Relaxed structures: Mg3La4Ge

In Mg3La4Ge, a fraction x of the Mg atoms was replaced by Cd. Every composition used one cell of 16 atoms with 6 of these sites, and the atoms and the lattice relaxed.

Mg3La4Ge (P4/mmm), relaxed in SG4 (VASP):
{"group": "P4/mmm", "cell": {"a": 3.925, "c": 14.901}, "sites": [["Ge", "1d", 0.5, 0.5, 0.5], ["La", "2g", 0, 0, 0.1325], ["La", "2g", 0, 0, 0.3988], ["Mg", "1c", 0.5, 0.5, 0], ["Mg", "2h", 0.5, 0.5, 0.2609]]}

Mg5CdLa8Ge2 (I4/mmm), relaxed in PBEsol (VASP):
{"group": "I4/mmm", "cell": {"a": 5.551, "c": 29.529}, "sites": [["Cd", "2a", 0, 0, 0], ["Ge", "4e", 0, 0, 0.2498], ["La", "8g", 0, 0.5, 0.0651], ["La", "8g", 0, 0.5, 0.1988], ["Mg", "2b", 0, 0, 0.5], ["Mg", "4e", 0, 0, 0.1303], ["Mg", "4e", 0, 0, 0.3706]]}

Mg5CdLa8Ge2 (I4/mmm), relaxed in SG4 (VASP):
{"group": "I4/mmm", "cell": {"a": 5.546, "c": 29.648}, "sites": [["Cd", "2b", 0, 0, 0.5], ["Ge", "4e", 0, 0, 0.2501], ["La", "8g", 0, 0.5, 0.0653], ["La", "8g", 0, 0.5, 0.1991], ["Mg", "2a", 0, 0, 0], ["Mg", "4e", 0, 0, 0.1299], ["Mg", "4e", 0, 0, 0.3694]]}

Mg3Cd3La8Ge2 (I4/mmm), relaxed in PBEsol (VASP):
{"group": "I4/mmm", "cell": {"a": 5.522, "c": 29.597}, "sites": [["Cd", "2b", 0, 0, 0.5], ["Cd", "4e", 0, 0, 0.1279], ["Ge", "4e", 0, 0, 0.2522], ["La", "8g", 0, 0.5, 0.0653], ["La", "8g", 0, 0.5, 0.1986], ["Mg", "2a", 0, 0, 0], ["Mg", "4e", 0, 0, 0.3692]]}

Mg3Cd3La8Ge2 (I4/mmm), relaxed in SG4 (VASP):
{"group": "I4/mmm", "cell": {"a": 5.519, "c": 29.68}, "sites": [["Cd", "2a", 0, 0, 0], ["Cd", "4e", 0, 0, 0.3716], ["Ge", "4e", 0, 0, 0.248], ["La", "8g", 0, 0.5, 0.0655], ["La", "8g", 0, 0.5, 0.1989], ["Mg", "2b", 0, 0, 0.5], ["Mg", "4e", 0, 0, 0.1311]]}

MgCd5La8Ge2 (I4/mmm), relaxed in PBEsol (VASP):
{"group": "I4/mmm", "cell": {"a": 5.512, "c": 29.44}, "sites": [["Cd", "2a", 0, 0, 0], ["Cd", "4e", 0, 0, 0.1297], ["Cd", "4e", 0, 0, 0.3714], ["Ge", "4e", 0, 0, 0.2498], ["La", "8g", 0, 0.5, 0.0659], ["La", "8g", 0, 0.5, 0.1982], ["Mg", "2b", 0, 0, 0.5]]}

MgCd5La8Ge2 (I4/mmm), relaxed in SG4 (VASP):
{"group": "I4/mmm", "cell": {"a": 5.512, "c": 29.489}, "sites": [["Cd", "2b", 0, 0, 0.5], ["Cd", "4e", 0, 0, 0.1291], ["Cd", "4e", 0, 0, 0.3699], ["Ge", "4e", 0, 0, 0.2502], ["La", "8g", 0, 0.5, 0.0661], ["La", "8g", 0, 0.5, 0.1985], ["Mg", "2a", 0, 0, 0]]}

Cd3La4Ge (P4/mmm), relaxed in r2SCAN (VASP):
{"group": "P4/mmm", "cell": {"a": 3.953, "c": 15.005}, "sites": [["Cd", "1c", 0.5, 0.5, 0], ["Cd", "2h", 0.5, 0.5, 0.2568], ["Ge", "1d", 0.5, 0.5, 0.5], ["La", "2g", 0, 0, 0.1299], ["La", "2g", 0, 0, 0.3965]]}

Cd3La4Ge (P4/mmm), relaxed in PBEsol (VASP):
{"group": "P4/mmm", "cell": {"a": 3.893, "c": 14.698}, "sites": [["Cd", "1c", 0.5, 0.5, 0], ["Cd", "2h", 0.5, 0.5, 0.2587], ["Ge", "1d", 0.5, 0.5, 0.5], ["La", "2g", 0, 0, 0.1303], ["La", "2g", 0, 0, 0.3962]]}

Cd3La4Ge (P4/mmm), relaxed in SG4 (VASP):
{"group": "P4/mmm", "cell": {"a": 3.893, "c": 14.717}, "sites": [["Cd", "1c", 0.5, 0.5, 0], ["Cd", "2h", 0.5, 0.5, 0.2595], ["Ge", "1d", 0.5, 0.5, 0.5], ["La", "2g", 0, 0, 0.1306], ["La", "2g", 0, 0, 0.3966]]}
